Relaxed structures: InGaSeTe

In InGaSeTe, every In atom was replaced by Cu, Ag or Tl. Each began in the structure of InGaSeTe, and the atoms and the lattice relaxed within its symmetry.

AgGaSeTe (P3m1), held on the lattice of InGaSeTe, relaxed in PBE+D3(BJ) (VASP):
{"group": "P3m1", "cell": {"a": 4.056, "c": 16.715}, "sites": [["Ag", "1b", "1/3", "2/3", 0.8085], ["Ag", "1c", "2/3", "1/3", 0.3481], ["Ga", "1b", "1/3", "2/3", 0.6545], ["Ga", "1c", "2/3", "1/3", 0.1955], ["Se", "1b", "1/3", "2/3", 0.1304], ["Se", "1b", "1/3", "2/3", 0.3964], ["Te", "1c", "2/3", "1/3", 0.5756], ["Te", "1c", "2/3", "1/3", 0.8911]]}
